Relaxed structures: Ga5AlSb6

In Ga5AlSb6, one Sb atom in 18 (site 6 of 6) was replaced by Si, Sn or Te. All runs used one cell of 36 atoms, in which the atoms and the lattice relaxed.

Si substituting for Sb (site 6 of 6) in Ga5AlSb6 (P3m1), 1 in 18, relaxed in r2SCAN (VASP):
{"group": "P31m", "cell": {"a": 7.485, "c": 21.127}, "sites": [["Al", "3c", 0, 0.6665, 0.6695], ["Ga", "1a", 0, 0, 0.5004], ["Ga", "1a", 0, 0, 0.9898], ["Ga", "2b", "1/3", "2/3", 0.5001], ["Ga", "2b", "1/3", "2/3", 0.9983], ["Ga", "3c", 0, 0.3084, 0.8392], ["Ga", "3c", 0, 0.3334, 0.3323], ["Ga", "3c", 0, 0.6675, 0.1643], ["Sb", "1a", 0, 0, 0.3745], ["Sb", "2b", "1/3", "2/3", 0.3745], ["Sb", "2b", "1/3", "2/3", 0.8736], ["Sb", "3c", 0, 0.3325, 0.7122], ["Sb", "3c", 0, 0.3339, 0.2068], ["Sb", "3c", 0, 0.6662, 0.5424], ["Sb", "3c", 0, 0.6707, 0.0391], ["Si", "1a", 0, 0, 0.8754]]}

Si substituting for Sb (site 6 of 6) in Ga5AlSb6 (P3m1), 1 in 18, relaxed in PBEsol (VASP):
{"group": "P31m", "cell": {"a": 7.459, "c": 21.051}, "sites": [["Al", "3c", 0, 0.6667, 0.6694], ["Ga", "1a", 0, 0, 0.5003], ["Ga", "1a", 0, 0, 0.9897], ["Ga", "2b", "1/3", "2/3", 0.4999], ["Ga", "2b", "1/3", "2/3", 0.9983], ["Ga", "3c", 0, 0.3087, 0.8394], ["Ga", "3c", 0, 0.3334, 0.3323], ["Ga", "3c", 0, 0.6678, 0.1642], ["Sb", "1a", 0, 0, 0.3745], ["Sb", "2b", "1/3", "2/3", 0.3744], ["Sb", "2b", "1/3", "2/3", 0.8734], ["Sb", "3c", 0, 0.3328, 0.7126], ["Sb", "3c", 0, 0.3341, 0.2068], ["Sb", "3c", 0, 0.6662, 0.5423], ["Sb", "3c", 0, 0.671, 0.0391], ["Si", "1a", 0, 0, 0.8753]]}

Sn substituting for Sb (site 6 of 6) in Ga5AlSb6 (P3m1), 1 in 18, relaxed in r2SCAN (VASP):
{"group": "P31m", "cell": {"a": 7.524, "c": 21.239}, "sites": [["Al", "3c", 0, 0.6678, 0.6673], ["Ga", "1a", 0, 0, 0.4992], ["Ga", "1a", 0, 0, 0.9985], ["Ga", "2b", "1/3", "2/3", 0.4995], ["Ga", "2b", "1/3", "2/3", 0.9997], ["Ga", "3c", 0, 0.3292, 0.8351], ["Ga", "3c", 0, 0.3333, 0.3331], ["Ga", "3c", 0, 0.6659, 0.1665], ["Sb", "1a", 0, 0, 0.3743], ["Sb", "2b", "1/3", "2/3", 0.3745], ["Sb", "2b", "1/3", "2/3", 0.8745], ["Sb", "3c", 0, 0.3328, 0.2081], ["Sb", "3c", 0, 0.3349, 0.7092], ["Sb", "3c", 0, 0.667, 0.541], ["Sb", "3c", 0, 0.6676, 0.0418], ["Sn", "1a", 0, 0, 0.8753]]}

Sn substituting for Sb (site 6 of 6) in Ga5AlSb6 (P3m1), 1 in 18, relaxed in PBEsol (VASP):
{"group": "P31m", "cell": {"a": 7.498, "c": 21.158}, "sites": [["Al", "3c", 0, 0.668, 0.6673], ["Ga", "1a", 0, 0, 0.4991], ["Ga", "1a", 0, 0, 0.9986], ["Ga", "2b", "1/3", "2/3", 0.4994], ["Ga", "2b", "1/3", "2/3", 0.9997], ["Ga", "3c", 0, 0.3292, 0.8355], ["Ga", "3c", 0, 0.3333, 0.333], ["Ga", "3c", 0, 0.6658, 0.1665], ["Sb", "1a", 0, 0, 0.3742], ["Sb", "2b", "1/3", "2/3", 0.3743], ["Sb", "2b", "1/3", "2/3", 0.8745], ["Sb", "3c", 0, 0.3327, 0.208], ["Sb", "3c", 0, 0.3351, 0.7096], ["Sb", "3c", 0, 0.667, 0.5408], ["Sb", "3c", 0, 0.6676, 0.0417], ["Sn", "1a", 0, 0, 0.8753]]}

Te substituting for Sb (site 6 of 6) in Ga5AlSb6 (P3m1), 1 in 18, relaxed in r2SCAN (VASP):
{"group": "P31m", "cell": {"a": 7.584, "c": 21.188}, "sites": [["Al", "3c", 0, 0.3342, 0.3343], ["Ga", "1a", 0, 0, 0.501], ["Ga", "1a", 0, 0, 0.9952], ["Ga", "2b", "1/3", "2/3", 0.5013], ["Ga", "2b", "1/3", "2/3", 0.9971], ["Ga", "3c", 0, 0.3327, 0.8317], ["Ga", "3c", 0, 0.6545, 0.1673], ["Ga", "3c", 0, 0.6666, 0.6664], ["Sb", "1a", 0, 0, 0.6263], ["Sb", "2b", "1/3", "2/3", 0.1227], ["Sb", "2b", "1/3", "2/3", 0.6264], ["Sb", "3c", 0, 0.3338, 0.4603], ["Sb", "3c", 0, 0.3345, 0.9579], ["Sb", "3c", 0, 0.6665, 0.792], ["Sb", "3c", 0, 0.6676, 0.2924], ["Te", "1a", 0, 0, 0.1258]]}

Te substituting for Sb (site 6 of 6) in Ga5AlSb6 (P3m1), 1 in 18, relaxed in PBEsol (VASP):
{"group": "P31m", "cell": {"a": 7.561, "c": 21.099}, "sites": [["Al", "3c", 0, 0.6655, 0.6656], ["Ga", "1a", 0, 0, 0.0051], ["Ga", "1a", 0, 0, 0.4989], ["Ga", "2b", "1/3", "2/3", 0.0031], ["Ga", "2b", "1/3", "2/3", 0.4986], ["Ga", "3c", 0, 0.3334, 0.3337], ["Ga", "3c", 0, 0.3446, 0.8327], ["Ga", "3c", 0, 0.6674, 0.1686], ["Sb", "1a", 0, 0, 0.3735], ["Sb", "2b", "1/3", "2/3", 0.3733], ["Sb", "2b", "1/3", "2/3", 0.8774], ["Sb", "3c", 0, 0.3321, 0.7076], ["Sb", "3c", 0, 0.3336, 0.2079], ["Sb", "3c", 0, 0.6654, 0.0423], ["Sb", "3c", 0, 0.6662, 0.5393], ["Te", "1a", 0, 0, 0.8745]]}
